Relaxed structures: In2NAs

Films of In2NAs with (11-20) faces were cut to different thicknesses. Each has the bulk's composition, and bare surfaces. Indices refer to the conventional cell of the ordered crystal (P3m1). The in-plane lattice was held at the bulk's, and all atoms relaxed.

In2NAs (P3m1), relaxed in PBEsol (Quantum ESPRESSO):
{"group": "P3m1", "cell": {"a": 3.856, "c": 6.579}, "sites": [["As", "1b", "1/3", "2/3", 0.8656], ["In", "1a", 0, 0, 0.0524], ["In", "1b", "1/3", "2/3", 0.4619], ["N", "1a", 0, 0, 0.3801]]}

The (11-20) surface of In2NAs (P3m1), 3.9 Å film, relaxed in PBEsol (Quantum ESPRESSO):
8
Lattice="6.5794 0 0 0 6.6786 0 0 0 14.9313" pbc="T T F"
As 0.903 3.559 5.863
In 3.215 3.621 7.012
N 4.288 5.341 7.285
In 6.331 5.289 7.4
In 6.331 1.95 7.531
N 4.288 2.001 7.646
In 3.215 0.281 7.919
As 0.903 0.22 9.068

The (11-20) surface of In2NAs (P3m1), 5.8 Å film, relaxed in PBEsol (Quantum ESPRESSO):
12
Lattice="6.5794 0 0 0 6.6786 0 0 0 16.8626" pbc="T T F"
As 0.831 3.064 6.008
In 6.275 5.293 6.648
N 4.222 5.515 6.773
In 3.218 3.695 6.888
As 0.945 0.068 8.431
In 3.666 0.133 8.431
N 4.147 2.32 8.431
In 6.365 2.418 8.431
In 3.218 3.695 9.975
N 4.222 5.515 10.09
In 6.275 5.293 10.214
As 0.831 3.064 10.855

The (11-20) surface of In2NAs (P3m1), 7.7 Å film, relaxed in PBEsol (Quantum ESPRESSO):
16
Lattice="6.5794 0 0 0 6.6786 0 0 0 18.7939" pbc="T T F"
As 0.841 3.167 5.812
In 6.28 5.25 6.807
In 3.105 3.642 7.042
N 4.235 5.398 7.061
In 6.318 2.339 8.113
N 4.148 2.28 8.385
As 0.911 0.063 8.538
In 3.637 0.124 8.512
As 0.911 3.402 10.256
In 3.637 3.463 10.281
N 4.148 5.619 10.409
In 6.318 5.678 10.68
N 4.235 2.058 11.733
In 3.105 0.303 11.752
In 6.28 1.911 11.987
As 0.841 6.506 12.982
